Computed properties of TiMoSi (I41md)

TiMoSi was derived from TiMoC (I41md; itself made from Ti2N by substitution) by replacing C by Si.

How was it computed?
We optimised the atoms and lattice with plane-wave PBEsol, keeping the symmetry. For comparison we relaxed it with the machine-learned potential PET-OMat-S.

Computing times, on virtual CPUs of a shared Intel Xeon (Granite Rapids) server
Method | k-points | One run
PBEsol | 10×10×10 | 70 s on 1 CPU
r2SCAN | 10×10×10 | 2.8 min on 1 CPU
PET-OMat-S | n/a | under 1 s on 1 CPU
One run is the wall time to compute the 6-atom cell from scratch, at fixed geometry with those k-points, plus any analysis of its bands, orbitals and charges, which differs between methods.

The cell's proportions changed by 26% as it relaxed. A machine-learned potential finds that this structure, once disturbed, distorts and gains at least 706 meV per atom. The plasma energy is the unscreened one, from the bands' slopes on the Fermi surface, which was sampled on a fine grid of its own, and not on the k-mesh. It is not the plasmon's energy, which is shifted by transitions between bands. Among metals that have been measured, Drude fits to optical data mostly come within 10% of such values for simple and noble metals. They are up to about 40% lower for transition metals and their compounds, and lower still for strongly correlated ones. The mean over directions is a root mean square. The product ρλ of resistivity and mean free path follows from the Fermi surface alone, which was sampled on a fine grid of its own, and not on the k-mesh. It assumes one mean free path λ for all electrons, and gives neither ρ nor λ by itself. The smaller it is, the less resistivity a thin film's or wire's surfaces add. As a guide to real films it is rough: among metals that have been measured, fits to resistivity against thickness match it for some, and are larger for most, at times tenfold. The mean over directions is a harmonic one, and can be far from the value in any one direction: here the values in the basal plane and along c differ by a factor of up to 1.5.

Where are the atoms?
The crystal is tetragonal (I41md). Its primitive cell in extended XYZ format, in Å:
6
Lattice="-2.4569 2.4569 3.9234 2.4569 -2.4569 3.9234 2.4569 2.4569 -3.9234" pbc="T T T"
Si 0 2.457 0.039
Si 0 0 5.924
Ti 2.457 0 1.453
Ti 0 0 3.414
Mo 0 2.457 2.432
Mo 0 0 0.47

What does the calculation predict?
Property | Method and value
Formation energy (eV/atom) | PBEsol gives 0.136, PET-OMat-S gives 0.171
Volume per atom (Å³) | PBEsol gives 15.79, PET-OMat-S gives 16.35
Drude plasma energy (mean over directions), in eV | PBEsol gives 2.76
Resistivity times mean free path, ρλ (mean over directions), in 10⁻¹⁶ Ω m² | PBEsol gives 19.7

It has no band gap in PBEsol, and the states at the Fermi level are mainly Mo d and Ti d.

What is known of its stability?
At 0 K, PBEsol finds it unstable, with imaginary vibration at the zone centre (down to 126i cm⁻¹). In PBEsol it is unstable against its elements.